Relaxed structures: Cd2SSe

One point defect at a time was put into Cd2SSe: S vacancy; S-on-Se antisite; Cd vacancy (next to 2 S and 4 Se). The perfect cell has 32 atoms. Its lattice was held, and the atoms relaxed.

A neutral S vacancy in Cd2SSe (P4/mmm), 32-atom cell, relaxed in PBEsol:
{"group": "I4/mmm", "cell": {"a": 11.032, "c": 11.038}, "sites": [["Cd", "4d", 0, 0.5, 0.25], ["Cd", "4e", 0, 0, 0.264], ["Cd", "8f", 0.25, 0.25, 0.25], ["Cd", "8i", 0, 0.2633, 0], ["Cd", "8j", 0, 0.2503, 0.5], ["S", "2b", 0, 0, 0.5], ["S", "4c", 0, 0.5, 0], ["S", "8h", 0.2464, 0.2464, 0], ["Se", "16n", 0, 0.2466, 0.246]]}

A neutral S-on-Se antisite in Cd2SSe (P4/mmm), 32-atom cell, relaxed in PBEsol:
{"group": "I4/mmm", "cell": {"a": 11.032, "c": 11.038}, "sites": [["Cd", "4d", 0, 0.5, 0.25], ["Cd", "4e", 0, 0, 0.2454], ["Cd", "8f", 0.25, 0.25, 0.25], ["Cd", "8i", 0, 0.2448, 0], ["Cd", "8j", 0, 0.2502, 0.5], ["S", "2a", 0, 0, 0], ["S", "16n", 0, 0.249, 0.2445], ["Se", "2b", 0, 0, 0.5], ["Se", "4c", 0, 0.5, 0], ["Se", "8h", 0.2471, 0.2471, 0.5]]}

A neutral Cd vacancy (next to 2 S and 4 Se) in Cd2SSe (P4/mmm), 32-atom cell, relaxed in PBEsol:
{"group": "I4/mmm", "cell": {"a": 11.032, "c": 11.038}, "sites": [["Cd", "2b", 0, 0, 0.5], ["Cd", "4c", 0, 0.5, 0], ["Cd", "8h", 0.248, 0.248, 0], ["Cd", "16n", 0, 0.2477, 0.2482], ["S", "4d", 0, 0.5, 0.25], ["S", "4e", 0, 0, 0.2673], ["S", "8f", 0.25, 0.25, 0.25], ["Se", "8i", 0, 0.2559, 0], ["Se", "8j", 0, 0.2518, 0.5]]}
